Relaxed structures: Zr3TiSe8

Sheets with different numbers of (001) layers were taken from layered Zr3TiSe8, stacked as in the bulk. Indices refer to the conventional cell of the ordered crystal (Pmm2). Each sheet stands free in vacuum, and its atoms and in-plane lattice relaxed.

Zr3TiSe8 (Pmm2), relaxed in r2SCAN+D3(BJ):
{"group": "Pmm2", "cell": {"a": 3.729, "b": 10.571, "c": 7.924}, "sites": [["Se", "1c", 0.5, 0, 0.1324], ["Se", "1c", 0.5, 0, 0.6502], ["Se", "1d", 0.5, 0.5, 0.1031], ["Se", "1d", 0.5, 0.5, 0.6599], ["Se", "2g", 0, 0.2549, 0.855], ["Se", "2g", 0, 0.2581, 0.3716], ["Ti", "1b", 0, 0.5, 0.9066], ["Zr", "1a", 0, 0, 0.9152], ["Zr", "2h", 0.5, 0.2517, 0.5897]]}

A sheet of Zr3TiSe8 (Pmm2), 1 layer, relaxed in r2SCAN+D3(BJ):
12
Lattice="10.4988 0 0 0 3.7392 0 0 0 18.9732" pbc="T T F"
Se 0 1.87 6.399
Se 5.249 1.87 6.703
Zr 0 0 8.122
Ti 5.249 0 8.255
Se 2.677 0 8.697
Se 7.822 0 8.697
Se 0 1.87 10.22
Se 5.249 1.87 10.224
Zr 2.63 1.87 10.813
Zr 7.868 1.87 10.813
Se 2.622 0 12.537
Se 7.877 0 12.537

A sheet of Zr3TiSe8 (Pmm2), 2 layers, relaxed in r2SCAN+D3(BJ):
24
Lattice="10.5336 0 0 0 3.7354 0 0 0 26.8923" pbc="T T F"
Se 0 1.868 6.41
Se 5.267 1.868 6.663
Zr 0 0 8.134
Ti 5.267 0 8.219
Se 2.685 0 8.657
Se 7.848 0 8.657
Se 0 1.868 10.241
Se 5.267 1.868 10.178
Zr 2.649 1.868 10.765
Zr 7.884 1.868 10.765
Se 2.723 0 12.488
Se 7.81 0 12.488
Se 0 1.868 14.385
Se 5.267 1.868 14.652
Zr 0 0 16.108
Ti 5.267 0 16.207
Se 2.686 0 16.629
Se 7.848 0 16.629
Se 0 1.868 18.198
Se 5.267 1.868 18.168
Zr 2.645 1.868 18.744
Zr 7.889 1.868 18.744
Se 2.652 0 20.469
Se 7.881 0 20.469
